Relaxed structures: Ti2CuAl

In Ti2CuAl, every Ti atom was replaced by Hf or Ta. Each began in the structure of Ti2CuAl, and the atoms and the lattice relaxed within its symmetry.

Ti2CuAl (P4/mmm), relaxed in PBEsol (our DFT code):
{"group": "P4/mmm", "cell": {"a": 2.798, "c": 7.52}, "sites": [["Al", "1b", 0, 0, 0.5], ["Cu", "1a", 0, 0, 0], ["Ti", "2h", 0.5, 0.5, 0.2368]]}

Ti2CuAl (P4/mmm), relaxed in PBE (VASP):
{"group": "P4/mmm", "cell": {"a": 2.836, "c": 7.595}, "sites": [["Al", "1b", 0, 0, 0.5], ["Cu", "1a", 0, 0, 0], ["Ti", "2h", 0.5, 0.5, 0.2388]]}

Ti2CuAl (P4/mmm), relaxed in r2SCAN (our DFT code):
{"group": "P4/mmm", "cell": {"a": 2.82, "c": 7.547}, "sites": [["Al", "1b", 0, 0, 0.5], ["Cu", "1a", 0, 0, 0], ["Ti", "2h", 0.5, 0.5, 0.2374]]}

Hf2CuAl (P4/mmm), relaxed in r2SCAN (our DFT code):
{"group": "P4/mmm", "cell": {"a": 3.019, "c": 7.674}, "sites": [["Al", "1b", 0, 0, 0.5], ["Cu", "1a", 0, 0, 0], ["Hf", "2h", 0.5, 0.5, 0.2364]]}

Hf2CuAl (P4/mmm), relaxed in PBE (CP2K):
{"group": "P4/mmm", "cell": {"a": 3.025, "c": 7.767}, "sites": [["Al", "1b", 0, 0, 0.5], ["Cu", "1a", 0, 0, 0], ["Hf", "2h", 0.5, 0.5, 0.2376]]}

Ta2CuAl (P4/mmm), relaxed in PBE (VASP):
{"group": "P4/mmm", "cell": {"a": 2.817, "c": 8.057}, "sites": [["Al", "1b", 0, 0, 0.5], ["Cu", "1a", 0, 0, 0], ["Ta", "2h", 0.5, 0.5, 0.2398]]}

Ta2CuAl (P4/mmm), relaxed in r2SCAN (our DFT code):
{"group": "P4/mmm", "cell": {"a": 2.799, "c": 7.993}, "sites": [["Al", "1b", 0, 0, 0.5], ["Cu", "1a", 0, 0, 0], ["Ta", "2h", 0.5, 0.5, 0.2386]]}

Hf2CuAl (P4/mmm), held on the lattice of Ti2CuAl, relaxed in PBEsol (our DFT code):
{"group": "P4/mmm", "cell": {"a": 2.798, "c": 7.52}, "sites": [["Al", "1b", 0, 0, 0.5], ["Cu", "1a", 0, 0, 0], ["Hf", "2h", 0.5, 0.5, 0.2384]]}

Hf2CuAl (P4/mmm), held on the lattice of Ti2CuAl, relaxed in r2SCAN (our DFT code):
{"group": "P4/mmm", "cell": {"a": 2.821, "c": 7.544}, "sites": [["Al", "1b", 0, 0, 0.5], ["Cu", "1a", 0, 0, 0], ["Hf", "2h", 0.5, 0.5, 0.2385]]}

Hf2CuAl (P4/mmm), held on the lattice of Ti2CuAl, relaxed in PBE (CP2K):
{"group": "P4/mmm", "cell": {"a": 2.837, "c": 7.62}, "sites": [["Al", "1b", 0, 0, 0.5], ["Cu", "1a", 0, 0, 0], ["Hf", "2h", 0.5, 0.5, 0.2392]]}
